Crystal record: Ge2AsP (Aem2)

Ge2AsP was derived from GeP (I4mm) by making a 2 + 2 superlattice of P and As (110) planes.

Structure relaxed by r2SCAN in the program VASP. Relaxed separately: PBEsol (GPAW), the machine-learned potential PET-OMat-S and SOGGA (VASP).

Computing times, on virtual CPUs of a shared Intel Xeon server
Method | k-points | One run
r2SCAN (VASP) | 10×10×4 | not given
r2SCAN (GPAW) | 10×10×4 | 1.9 min on 4 CPUs
PBEsol (GPAW) | 10×10×4 | 1.8 min on 2 CPUs
SOGGA (VASP) | 10×10×4 | not given
HSE06 (VASP) | 10×10×4 | not given
PET-OMat-S | n/a | under 1 s on 1 CPU
One run is the wall time to compute the 8-atom cell from scratch, at fixed geometry with those k-points, plus any analysis of its bands, orbitals and charges, which differs between methods. HSE06 (VASP) takes its exact exchange from every second k-point along each axis.

The formation energy's elemental references include orthorhombic P. SOGGA is a GGA for solids, which keeps the gradient expansion to second order. The density of states is a broadened average over interpolated bands, and can be 20% or more from the value at the Fermi level itself.

Formation energy (eV/atom): r2SCAN gives 0.092, PBEsol gives 0.005, PET-OMat-S gives 0.074, SOGGA gives −0.007
Volume per atom (Å³): r2SCAN gives 19.13, PBEsol gives 18.75, PET-OMat-S gives 19.67, SOGGA gives 18.31
Bulk modulus (GPa): PET-OMat-S gives 65
Density of states within 0.4 eV of E_F (states/eV per atom): r2SCAN gives 0.23, PBEsol gives 0.27, SOGGA gives 0.26

It has no band gap in r2SCAN, and the states at the Fermi level are mainly Ge p, Ge s and As p. It has none in HSE06 either.

At 0 K, PBEsol finds no imaginary vibration at the zone centre. In r2SCAN it is unstable against its elements.

The crystal is orthorhombic (Aem2). Its primitive cell in POSCAR format:
Ge2AsP
1.0
3.8992 0.0016 0
-0.4817 3.8694 0
0 0 10.1414
As P Ge
2 2 4
Direct
0.5837 0.4163 0.9978
0.0837 0.9163 0.2522
0.5828 0.4172 0.5032
0.0828 0.9172 0.7468
0.0071 0.9929 0.9918
0.9933 0.0067 0.5063
0.5071 0.4929 0.2582
0.4933 0.5067 0.7437